Relaxed structures: HfPdIn

In HfPdIn, every Pd atom was replaced by Cu, Zn or Ag. Each began in the structure of HfPdIn, and the atoms and the lattice relaxed within its symmetry.

HfPdIn (P63/mmc), relaxed in PBEsol:
{"group": "P6_3/mmc", "cell": {"a": 4.676, "c": 5.801}, "sites": [["Hf", "2a", 0, 0, 0], ["In", "2d", "1/3", "2/3", 0.75], ["Pd", "2c", "1/3", "2/3", 0.25]]}

HfPdIn (P63/mmc), relaxed in r2SCAN+SOC:
{"group": "P6_3/mmc", "cell": {"a": 4.701, "c": 5.871}, "sites": [["Hf", "2a", 0, 0, 0], ["In", "2d", "1/3", "2/3", 0.75], ["Pd", "2c", "1/3", "2/3", 0.25]]}

HfCuIn (P63/mmc), unstable to distortion according to a learned potential, relaxed in PBEsol:
{"group": "P6_3/mmc", "cell": {"a": 4.496, "c": 6.077}, "sites": [["Cu", "2c", "1/3", "2/3", 0.25], ["Hf", "2a", 0, 0, 0], ["In", "2d", "1/3", "2/3", 0.75]]}

HfCuIn (P63/mmc), unstable to distortion according to a learned potential, relaxed in r2SCAN+SOC:
{"group": "P6_3/mmc", "cell": {"a": 4.506, "c": 6.184}, "sites": [["Cu", "2c", "1/3", "2/3", 0.25], ["Hf", "2a", 0, 0, 0], ["In", "2d", "1/3", "2/3", 0.75]]}

HfZnIn (P63/mmc), relaxed in PBEsol:
{"group": "P6_3/mmc", "cell": {"a": 4.523, "c": 6.292}, "sites": [["Hf", "2a", 0, 0, 0], ["In", "2d", "1/3", "2/3", 0.75], ["Zn", "2c", "1/3", "2/3", 0.25]]}

HfZnIn (P63/mmc), relaxed in r2SCAN+SOC:
{"group": "P6_3/mmc", "cell": {"a": 4.546, "c": 6.347}, "sites": [["Hf", "2a", 0, 0, 0], ["In", "2d", "1/3", "2/3", 0.75], ["Zn", "2c", "1/3", "2/3", 0.25]]}

HfAgIn (P63/mmc), relaxed in PBEsol:
{"group": "P6_3/mmc", "cell": {"a": 4.715, "c": 6.086}, "sites": [["Ag", "2c", "1/3", "2/3", 0.25], ["Hf", "2a", 0, 0, 0], ["In", "2d", "1/3", "2/3", 0.75]]}

HfAgIn (P63/mmc), relaxed in r2SCAN+SOC:
{"group": "P6_3/mmc", "cell": {"a": 4.742, "c": 6.162}, "sites": [["Ag", "2c", "1/3", "2/3", 0.25], ["Hf", "2a", 0, 0, 0], ["In", "2d", "1/3", "2/3", 0.75]]}

HfAgIn (P63/mmc), held on the lattice of HfPdIn, relaxed in r2SCAN:
{"group": "P6_3/mmc", "cell": {"a": 4.705, "c": 5.867}, "sites": [["Ag", "2c", "1/3", "2/3", 0.25], ["Hf", "2a", 0, 0, 0], ["In", "2d", "1/3", "2/3", 0.75]]}

HfAgIn (P63/mmc), held on the lattice of HfPdIn, relaxed in PBEsol:
{"group": "P6_3/mmc", "cell": {"a": 4.676, "c": 5.801}, "sites": [["Ag", "2c", "1/3", "2/3", 0.25], ["Hf", "2a", 0, 0, 0], ["In", "2d", "1/3", "2/3", 0.75]]}

HfAgIn (P63/mmc), held on the lattice of HfPdIn, relaxed in r2SCAN+SOC:
{"group": "P6_3/mmc", "cell": {"a": 4.701, "c": 5.871}, "sites": [["Ag", "2c", "1/3", "2/3", 0.25], ["Hf", "2a", 0, 0, 0], ["In", "2d", "1/3", "2/3", 0.75]]}
